Relaxed structures: CdIn2Se4

In CdIn2Se4, one Se atom in 16 was replaced by P, S or Cl. All runs used one cell of 28 atoms, in which the atoms and the lattice relaxed.

CdIn2Se4 (P-42m), relaxed in r2SCAN (VASP):
{"group": "P-42m", "cell": {"a": 5.835, "c": 6.031}, "sites": [["Cd", "1a", 0, 0, 0], ["In", "2f", 0, 0.5, 0.5], ["Se", "4n", 0.2723, 0.2723, 0.2361]]}

CdIn2Se4 (P-42m), relaxed in LDA (CP2K):
{"group": "P-42m", "cell": {"a": 5.733, "c": 5.84}, "sites": [["Cd", "1a", 0, 0, 0], ["In", "2f", 0, 0.5, 0.5], ["Se", "4n", 0.2791, 0.2791, 0.2257]]}

P substituting for Se in CdIn2Se4 (P-42m), 1 in 16, spin-polarized, relaxed in r2SCAN (VASP):
28
Lattice="5.8708 5.8336 6.0612 -5.8138 5.8138 -6.0969 -5.7767 5.7767 6.0256" pbc="T T T"
In -2.916 5.85 -3.069
In -5.789 8.707 -3.065
Se -4.227 4.242 -1.473
Se -4.133 9.985 -1.485
Se -1.59 1.592 -1.444
Cd -5.794 5.823 -0.027
Cd -5.732 11.585 -0.037
Cd 0.029 11.646 -0.027
Cd -0.029 5.881 0.088
Se -1.565 4.217 1.448
Se -4.184 7.388 1.406
Se -7.364 10.013 1.358
Se -1.535 10.036 1.406
In -2.887 5.81 3.036
In 2.959 5.828 3.032
In -5.791 8.716 2.985
In 0.042 8.739 3.036
In -2.864 11.643 2.985
P -7.149 13.001 4.413
Se -1.517 7.369 4.623
Se -4.234 10.086 4.579
Se -1.517 13.219 4.582
Se -4.166 15.855 4.553
Se -4.198 7.366 7.427
Se -1.514 10.051 7.427
Se 1.653 7.402 7.455
Se -4.141 13.194 7.473
In 0.04 8.731 9.053

P substituting for Se in CdIn2Se4 (P-42m), 1 in 16, spin-polarized, relaxed in PBEsol (VASP):
28
Lattice="5.8148 5.7771 5.9572 -5.7374 5.7374 -5.9932 -5.6997 5.6997 5.9212" pbc="T T T"
In -2.851 5.804 -3.005
In -5.694 8.587 -3.024
P -1.454 7.25 -1.492
Se -4.126 4.159 -1.416
Se -7.307 7.322 -1.414
Se -4.01 9.806 -1.425
Cd -5.702 5.745 -0.028
Cd -5.628 11.424 -0.03
Cd 0.051 11.498 -0.028
Cd -0.051 5.847 0.079
Se -4.089 7.325 1.344
Se -7.291 9.862 1.292
Se -1.53 9.885 1.344
Se -1.561 4.137 1.376
In -5.716 8.6 2.936
In -2.804 11.512 2.936
In -2.845 5.728 2.986
In 0.067 8.64 2.986
Se -4.164 9.96 4.539
Se -4.063 15.622 4.506
Se -1.501 7.296 4.582
Se 4.211 7.365 4.579
Se -4.104 7.293 7.236
Se -1.497 9.9 7.236
Se 1.671 7.349 7.286
Se -4.04 13.057 7.297
In 0.03 8.609 8.909
In -2.754 11.452 8.891

P substituting for Se in CdIn2Se4 (P-42m), 1 in 16, spin-polarized, relaxed in LDA (CP2K):
28
Lattice="5.7633 5.7269 5.8792 -5.6791 5.6791 -5.9139 -5.6426 5.6426 5.8444" pbc="T T T"
In -2.811 5.758 -2.957
In -5.63 8.499 -2.99
Se -4.066 4.105 -1.381
P -1.489 7.235 -1.43
Se -7.238 7.263 -1.378
Se -3.945 9.69 -1.391
Cd -5.639 5.685 -0.026
Cd -5.564 11.309 -0.022
Cd 0.06 11.385 -0.026
Cd -0.057 5.802 0.071
Se -1.554 4.085 1.334
Se -4.033 7.266 1.309
Se -7.227 9.756 1.264
Se -1.521 9.778 1.309
In -2.815 5.667 2.945
In -5.656 8.512 2.902
In 0.078 8.561 2.945
In -2.767 11.401 2.902
In -5.656 14.199 2.887
Se -1.488 7.233 4.536
Se 4.162 7.305 4.536
Se -4.109 9.854 4.502
Se -4.003 15.454 4.464
Se -4.045 7.231 7.116
Se -1.486 9.79 7.116
Se 1.668 7.293 7.177
Se -3.982 12.941 7.178
In -2.717 11.338 8.768

S substituting for Se in CdIn2Se4 (P-42m), 1 in 16, relaxed in r2SCAN (VASP):
28
Lattice="5.804 5.821 6.0199 -5.8172 5.8172 -6.0033 -5.8343 5.8343 6.0365" pbc="T T T"
Cd -5.817 5.816 -5.994
S -1.52 7.333 -1.513
Se -4.218 4.255 -1.398
Se -7.41 7.415 -1.398
Se -4.222 10.035 -1.391
Cd -5.824 5.825 0.026
Cd -0.048 5.861 -0.021
Cd -5.816 11.628 0.022
Se -1.6 4.253 1.424
Se -4.241 7.419 1.442
Se -1.607 10.053 1.442
Se -7.426 10.07 1.45
In -0.006 2.921 3.01
In -2.931 5.82 3.033
In 2.892 5.818 3.01
In -5.832 8.743 3.033
In -0.007 8.743 3.033
In -2.93 11.645 3.033
In -8.719 11.68 3.052
In -5.867 14.531 3.052
Se -1.595 7.408 4.622
Se 4.214 7.406 4.605
Se -4.267 10.079 4.636
Se -4.277 15.865 4.639
Se -4.244 7.431 7.46
Se 1.56 7.422 7.453
Se -1.618 10.057 7.46
Se -4.274 13.247 7.46

S substituting for Se in CdIn2Se4 (P-42m), 1 in 16, relaxed in PBEsol (VASP):
28
Lattice="5.7513 5.7701 5.9073 -5.7651 5.7651 -5.8892 -5.7839 5.7839 5.9255" pbc="T T T"
Cd -5.765 5.765 -5.879
S -1.527 7.288 -1.448
Se -4.155 4.191 -1.327
Se -7.373 7.378 -1.327
Se -4.159 9.919 -1.32
Cd -5.774 5.775 0.028
Cd -0.044 5.805 -0.018
Cd -5.764 11.525 0.025
Se -1.615 4.189 1.356
Se -4.178 7.383 1.375
Se -1.622 9.938 1.375
Se -7.389 9.953 1.383
In -0.007 2.896 2.955
In -2.906 5.77 2.978
In 2.864 5.768 2.955
In -5.782 8.666 2.979
In -0.009 8.667 2.978
In -2.905 11.543 2.979
In -8.643 11.575 2.997
In -5.814 14.404 2.997
Se -1.609 7.369 4.58
Se 4.148 7.369 4.562
Se -4.202 9.963 4.594
Se -4.214 15.699 4.599
Se -4.182 7.394 7.281
Se 1.573 7.385 7.272
Se -1.634 9.943 7.281
Se -4.212 13.16 7.281

S substituting for Se in CdIn2Se4 (P-42m), 1 in 16, relaxed in LDA (CP2K):
28
Lattice="5.7034 5.7195 5.8297 -5.7154 5.7154 -5.8143 -5.7315 5.7315 5.8452" pbc="T T T"
S -1.534 7.245 -1.404
Se -4.107 4.142 -1.294
Se -7.32 7.323 -1.295
Se -4.107 9.819 -1.287
Cd -5.723 5.724 0.026
Cd -0.039 5.75 -0.013
Cd -5.712 11.423 0.019
Cd -0.013 11.434 0.026
Se -1.612 4.138 1.318
Se -4.125 7.33 1.332
Se -1.619 9.836 1.332
Se -7.334 9.856 1.345
In -0.005 2.87 2.916
In -2.881 5.72 2.936
In 2.841 5.717 2.916
In -5.728 8.588 2.934
In -0.009 8.592 2.936
In -2.876 11.44 2.934
In -8.565 11.476 2.956
In -5.764 14.277 2.956
Se -1.604 7.316 4.535
Se 4.104 7.316 4.519
Se -4.151 9.863 4.547
Se -4.163 15.55 4.551
Se -4.132 7.339 7.164
Se 1.571 7.33 7.159
Se -1.627 9.843 7.164
Se -4.158 13.055 7.164

Cl substituting for Se in CdIn2Se4 (P-42m), 1 in 16, relaxed in r2SCAN (VASP):
28
Lattice="5.899 5.9076 6.0124 -5.8734 5.8734 -6.0041 -5.8819 5.8819 6.0208" pbc="T T T"
In -3.063 5.77 -3.105
In -5.898 8.835 -2.969
Se -1.607 1.622 -1.409
Se -10.165 10.178 -1.361
Se -4.248 10.151 -1.412
Cd -0.03 0.03 0.018
Cd -5.907 5.908 0.027
Cd -5.846 11.75 0.003
Cd 0.109 5.795 0.167
Se -1.635 4.311 1.439
Se -4.278 7.479 1.432
Se -7.451 10.146 1.401
Se -1.575 10.181 1.432
In 2.941 5.928 3.035
In -5.876 8.816 3.019
In -2.912 11.78 3.019
In -2.942 5.922 3.058
In -0.019 8.845 3.058
Cl -7.26 13.164 4.362
Se -1.592 7.496 4.648
Se -4.288 10.191 4.589
Se 1.598 10.195 4.643
Se -1.601 13.393 4.611
Se -4.299 7.528 7.443
Se 1.631 7.481 7.405
Se -1.625 10.202 7.443
Se -4.289 13.42 7.46
In 0.125 8.975 8.92

Cl substituting for Se in CdIn2Se4 (P-42m), 1 in 16, relaxed in PBEsol (VASP):
28
Lattice="5.8341 5.8528 5.8984 -5.8178 5.8178 -5.8802 -5.8366 5.8366 5.9166" pbc="T T T"
In -3.041 5.709 -3.051
In -5.849 8.757 -2.898
Se -1.623 1.637 -1.332
Se -4.193 10.036 -1.326
Se -10.052 10.06 -1.27
Cd -0.028 0.029 0.02
Cd -5.856 5.855 0.038
Cd -5.802 11.646 0.022
Cd 0.107 5.736 0.177
Se -7.422 10.021 1.336
Se -1.658 4.25 1.376
Se -4.223 7.444 1.377
Se -1.6 10.067 1.377
In -2.924 5.872 3.01
In 2.904 5.875 2.982
In -5.834 8.741 2.977
In -0.029 8.768 3.01
In -2.898 11.677 2.977
Cl -7.204 13.048 4.301
Se -1.616 7.46 4.617
Se -4.224 10.067 4.56
Se 1.602 10.078 4.61
Se -1.63 13.303 4.584
Se 1.641 7.448 7.216
Se -4.245 7.501 7.271
Se -1.658 10.088 7.271
Se -4.243 13.338 7.293
In 0.116 8.903 8.746

Cl substituting for Se in CdIn2Se4 (P-42m), 1 in 16, relaxed in LDA (CP2K):
28
Lattice="5.7828 5.7988 5.817 -5.7615 5.7615 -5.8015 -5.7775 5.7775 5.8324" pbc="T T T"
In -3.004 5.666 -2.996
In -5.787 8.672 -2.862
Se -1.616 1.631 -1.298
Se -4.133 9.924 -1.29
Se -9.935 9.947 -1.239
Cd -0.023 0.026 0.02
Cd -5.743 11.534 0.017
Cd 0.106 5.685 0.17
Se -1.65 4.194 1.333
Se -4.163 7.385 1.329
Se -7.362 9.916 1.299
Se -1.594 9.954 1.329
In 2.881 5.817 2.94
In -5.773 8.653 2.929
In -2.862 11.564 2.929
In -2.893 5.813 2.961
In -0.023 8.684 2.961
Cl -7.171 12.961 4.284
Se -4.164 9.955 4.51
Se -1.617 13.185 4.535
Se -1.609 7.399 4.564
Se 1.606 9.964 4.562
Cd -0.013 11.591 5.852
Se -4.184 7.439 7.149
Se 1.637 7.391 7.1
Se -1.648 9.975 7.149
Se -4.181 13.218 7.165
In 0.109 8.811 8.638
